Relaxed structures: AgC6F5

Shear strain was applied to AgC6F5 between [001] and [100]. The strain is the decrease of the right angle between them, in hundredths of a radian. Only the atoms relaxed in the strained cells.

AgC6F5 (Cmcm), relaxed in HSE06+D3 (VASP):
{"group": "Cmcm", "cell": {"a": 10.041, "b": 11.345, "c": 5.664}, "sites": [["Ag", "4a", 0, 0, 0], ["C", "4c", 0, 0.1484, 0.75], ["C", "4c", 0, 0.3972, 0.75], ["C", "8g", 0.1169, 0.2145, 0.75], ["C", "8g", 0.1192, 0.3362, 0.75], ["F", "4c", 0, 0.4856, 0.25], ["F", "8g", 0.234, 0.3958, 0.75], ["F", "8g", 0.236, 0.1603, 0.75]]}

AgC6F5 (Cmcm), relaxed in rev-vdW-DF2 (VASP):
{"group": "Cmcm", "cell": {"a": 9.865, "b": 11.294, "c": 5.572}, "sites": [["Ag", "4a", 0, 0, 0], ["C", "4c", 0, 0.1493, 0.75], ["C", "4c", 0, 0.4007, 0.75], ["C", "8g", 0.1198, 0.2161, 0.75], ["C", "8g", 0.122, 0.339, 0.75], ["F", "4c", 0, 0.48, 0.25], ["F", "8g", 0.2403, 0.3998, 0.75], ["F", "8g", 0.2427, 0.1608, 0.75]]}

AgC6F5 (Cmcm), relaxed in r2SCAN+D3(BJ) (VASP):
{"group": "Cmcm", "cell": {"a": 9.625, "b": 11.304, "c": 5.529}, "sites": [["Ag", "4a", 0, 0, 0], ["C", "4c", 0, 0.1499, 0.75], ["C", "4c", 0, 0.4003, 0.75], ["C", "8g", 0.122, 0.2165, 0.75], ["C", "8g", 0.1244, 0.3388, 0.75], ["F", "4c", 0, 0.4813, 0.25], ["F", "8g", 0.2452, 0.3992, 0.75], ["F", "8g", 0.2473, 0.1615, 0.75]]}

AgC6F5 (Cmcm), +1.12% shear strain between [001] and [100], relaxed in HSE06+D3 (VASP):
{"group": "C2/c", "cell": {"a": 10.01, "b": 11.36, "c": 5.667, "beta": 90.64}, "sites": [["Ag", "4a", 0, 0, 0], ["C", "4e", 0, 0.1482, 0.75], ["C", "4e", 0, 0.3968, 0.75], ["C", "8f", 0.1172, 0.2143, 0.7498], ["C", "8f", 0.1195, 0.3358, 0.7496], ["F", "4e", 0, 0.4861, 0.25], ["F", "8f", 0.2347, 0.3953, 0.7492], ["F", "8f", 0.2367, 0.1601, 0.7498]]}

AgC6F5 (Cmcm), +1.12% shear strain between [001] and [100], relaxed in rev-vdW-DF2 (VASP):
{"group": "C2/c", "cell": {"a": 9.865, "b": 11.295, "c": 5.572, "beta": 90.64}, "sites": [["Ag", "4a", 0, 0, 0], ["C", "4e", 0, 0.1492, 0.75], ["C", "4e", 0, 0.4007, 0.75], ["C", "8f", 0.1198, 0.216, 0.7498], ["C", "8f", 0.122, 0.3389, 0.7496], ["F", "4e", 0, 0.48, 0.25], ["F", "8f", 0.2403, 0.3997, 0.7492], ["F", "8f", 0.2428, 0.1608, 0.7499]]}

AgC6F5 (Cmcm), +1.12% shear strain between [001] and [100], relaxed in r2SCAN+D3(BJ) (VASP):
{"group": "C2/c", "cell": {"a": 9.631, "b": 11.295, "c": 5.531, "beta": 90.64}, "sites": [["Ag", "4a", 0, 0, 0], ["C", "4e", 0, 0.1499, 0.75], ["C", "4e", 0, 0.4005, 0.75], ["C", "8f", 0.1219, 0.2166, 0.7498], ["C", "8f", 0.1243, 0.3389, 0.7496], ["F", "4e", 0, 0.481, 0.25], ["F", "8f", 0.245, 0.3994, 0.7494], ["F", "8f", 0.2472, 0.1615, 0.7497]]}

AgC6F5 (Cmcm), +2.25% shear strain between [001] and [100], relaxed in HSE06+D3 (VASP):
{"group": "C2/c", "cell": {"a": 10.01, "b": 11.36, "c": 5.668, "beta": 91.29}, "sites": [["Ag", "4a", 0, 0, 0], ["C", "4e", 0, 0.1482, 0.75], ["C", "4e", 0, 0.3968, 0.75], ["C", "8f", 0.1172, 0.2143, 0.7498], ["C", "8f", 0.1195, 0.3358, 0.7493], ["F", "4e", 0, 0.4861, 0.25], ["F", "8f", 0.2346, 0.3953, 0.7486], ["F", "8f", 0.2367, 0.1601, 0.75]]}

AgC6F5 (Cmcm), +2.25% shear strain between [001] and [100], relaxed in rev-vdW-DF2 (VASP):
{"group": "C2/c", "cell": {"a": 9.866, "b": 11.295, "c": 5.572, "beta": 91.29}, "sites": [["Ag", "4a", 0, 0, 0], ["C", "4e", 0, 0.1493, 0.75], ["C", "4e", 0, 0.4007, 0.75], ["C", "8f", 0.1198, 0.2161, 0.7497], ["C", "8f", 0.122, 0.339, 0.7492], ["F", "4e", 0, 0.48, 0.25], ["F", "8f", 0.2403, 0.3998, 0.7483], ["F", "8f", 0.2427, 0.1608, 0.7498]]}

AgC6F5 (Cmcm), +2.25% shear strain between [001] and [100], relaxed in r2SCAN+D3(BJ) (VASP):
{"group": "C2/c", "cell": {"a": 9.631, "b": 11.295, "c": 5.531, "beta": 91.29}, "sites": [["Ag", "4a", 0, 0, 0], ["C", "4e", 0, 0.1501, 0.75], ["C", "4e", 0, 0.4007, 0.75], ["C", "8f", 0.1219, 0.2168, 0.7495], ["C", "8f", 0.1243, 0.3391, 0.7492], ["F", "4e", 0, 0.4807, 0.25], ["F", "8f", 0.245, 0.3996, 0.7486], ["F", "8f", 0.2472, 0.1618, 0.7493]]}

AgC6F5 (Cmcm), +3.38% shear strain between [001] and [100], relaxed in HSE06+D3 (VASP):
{"group": "C2/c", "cell": {"a": 10.011, "b": 11.36, "c": 5.668, "beta": 91.94}, "sites": [["Ag", "4a", 0, 0, 0], ["C", "4e", 0, 0.1482, 0.75], ["C", "4e", 0, 0.3967, 0.75], ["C", "8f", 0.1172, 0.2143, 0.7497], ["C", "8f", 0.1195, 0.3358, 0.749], ["F", "4e", 0, 0.4862, 0.25], ["F", "8f", 0.2346, 0.3953, 0.7479], ["F", "8f", 0.2367, 0.1601, 0.7499]]}

AgC6F5 (Cmcm), +3.38% shear strain between [001] and [100], relaxed in rev-vdW-DF2 (VASP):
{"group": "C2/c", "cell": {"a": 9.867, "b": 11.295, "c": 5.573, "beta": 91.94}, "sites": [["Ag", "4a", 0, 0, 0], ["C", "4e", 0, 0.1493, 0.75], ["C", "4e", 0, 0.4007, 0.75], ["C", "8f", 0.1197, 0.2161, 0.7495], ["C", "8f", 0.122, 0.339, 0.7488], ["F", "4e", 0, 0.4799, 0.25], ["F", "8f", 0.2402, 0.3998, 0.7476], ["F", "8f", 0.2427, 0.1609, 0.7497]]}

AgC6F5 (Cmcm), +3.38% shear strain between [001] and [100], relaxed in r2SCAN+D3(BJ) (VASP):
{"group": "C2/c", "cell": {"a": 9.632, "b": 11.295, "c": 5.532, "beta": 91.94}, "sites": [["Ag", "4a", 0, 0, 0], ["C", "4e", 0, 0.1501, 0.75], ["C", "4e", 0, 0.4007, 0.75], ["C", "8f", 0.1219, 0.2168, 0.7493], ["C", "8f", 0.1243, 0.3391, 0.7488], ["F", "4e", 0, 0.4807, 0.25], ["F", "8f", 0.2449, 0.3996, 0.748], ["F", "8f", 0.2471, 0.1618, 0.7491]]}
